Relaxed structures: Co3PdNi4

In Co3PdNi4, one Pd atom in 4 was replaced by Cu or Au. All runs used one cell of 32 atoms, in which the atoms and the lattice relaxed.

Cu substituting for Pd in Co3PdNi4 (Pmm2), 1 in 4, spin-polarized, relaxed in r2SCAN:
{"group": "Fmm2", "cell": {"a": 7.053, "b": 9.966, "c": 20.204}, "sites": [["Co", "4a", 0, 0, 0.0663], ["Co", "4a", 0, 0, 0.3072], ["Co", "4a", 0, 0, 0.5662], ["Co", "4a", 0, 0, 0.8108], ["Co", "8c", 0, 0.2468, 0.3089], ["Co", "8c", 0, 0.2499, 0.5663], ["Co", "16e", 0.2493, 0.1228, 0.8678], ["Cu", "4a", 0, 0, 0.939], ["Ni", "4a", 0, 0, 0.1871], ["Ni", "4a", 0, 0, 0.6879], ["Ni", "8c", 0, 0.2495, 0.1876], ["Ni", "16e", 0.2484, 0.1241, 0.007], ["Ni", "16e", 0.2484, 0.125, 0.7477], ["Ni", "16e", 0.2493, 0.125, 0.627], ["Pd", "4a", 0, 0, 0.4374], ["Pd", "8c", 0, 0.2447, 0.9374]]}

Cu substituting for Pd in Co3PdNi4 (Pmm2), 1 in 4, spin-polarized, relaxed in PBEsol:
{"group": "Fmm2", "cell": {"a": 6.978, "b": 9.94, "c": 20.073}, "sites": [["Co", "4a", 0, 0, 0.0659], ["Co", "4a", 0, 0, 0.3084], ["Co", "4a", 0, 0, 0.5664], ["Co", "4a", 0, 0, 0.8107], ["Co", "8c", 0, 0.2486, 0.3094], ["Co", "8c", 0, 0.2497, 0.5662], ["Co", "16e", 0.249, 0.1234, 0.8679], ["Cu", "4a", 0, 0, 0.938], ["Ni", "4a", 0, 0, 0.1872], ["Ni", "4a", 0, 0, 0.688], ["Ni", "8c", 0, 0.25, 0.1877], ["Ni", "16e", 0.2484, 0.124, 0.0065], ["Ni", "16e", 0.2494, 0.125, 0.7483], ["Ni", "16e", 0.25, 0.1251, 0.6265], ["Pd", "4a", 0, 0, 0.4373], ["Pd", "8c", 0, 0.2453, 0.9373]]}

Au substituting for Pd in Co3PdNi4 (Pmm2), 1 in 4, spin-polarized, relaxed in r2SCAN:
{"group": "Fmm2", "cell": {"a": 7.005, "b": 10.095, "c": 20.459}, "sites": [["Au", "4a", 0, 0, 0.938], ["Co", "4a", 0, 0, 0.0684], ["Co", "4a", 0, 0, 0.3077], ["Co", "4a", 0, 0, 0.5675], ["Co", "4a", 0, 0, 0.8075], ["Co", "8c", 0, 0.2497, 0.308], ["Co", "8c", 0, 0.2499, 0.5675], ["Co", "16e", 0.2464, 0.1259, 0.3648], ["Ni", "4a", 0, 0, 0.1875], ["Ni", "4a", 0, 0, 0.6877], ["Ni", "8c", 0, 0.25, 0.1875], ["Ni", "16e", 0.2485, 0.1258, 0.5097], ["Ni", "16e", 0.2497, 0.125, 0.7468], ["Ni", "16e", 0.2498, 0.125, 0.6279], ["Pd", "4a", 0, 0, 0.4374], ["Pd", "8c", 0, 0.2483, 0.4375]]}

Au substituting for Pd in Co3PdNi4 (Pmm2), 1 in 4, spin-polarized, relaxed in PBEsol:
{"group": "Fmm2", "cell": {"a": 6.936, "b": 10.064, "c": 20.301}, "sites": [["Au", "4a", 0, 0, 0.9377], ["Co", "4a", 0, 0, 0.0682], ["Co", "4a", 0, 0, 0.3083], ["Co", "4a", 0, 0, 0.5673], ["Co", "4a", 0, 0, 0.8078], ["Co", "8c", 0, 0.2498, 0.3085], ["Co", "8c", 0, 0.25, 0.5672], ["Co", "16e", 0.2478, 0.126, 0.3653], ["Ni", "4a", 0, 0, 0.1876], ["Ni", "4a", 0, 0, 0.6877], ["Ni", "8c", 0, 0.25, 0.1877], ["Ni", "16e", 0.2485, 0.1258, 0.509], ["Ni", "16e", 0.2498, 0.125, 0.6273], ["Ni", "16e", 0.25, 0.125, 0.7475], ["Pd", "4a", 0, 0, 0.4371], ["Pd", "8c", 0, 0.2483, 0.4373]]}
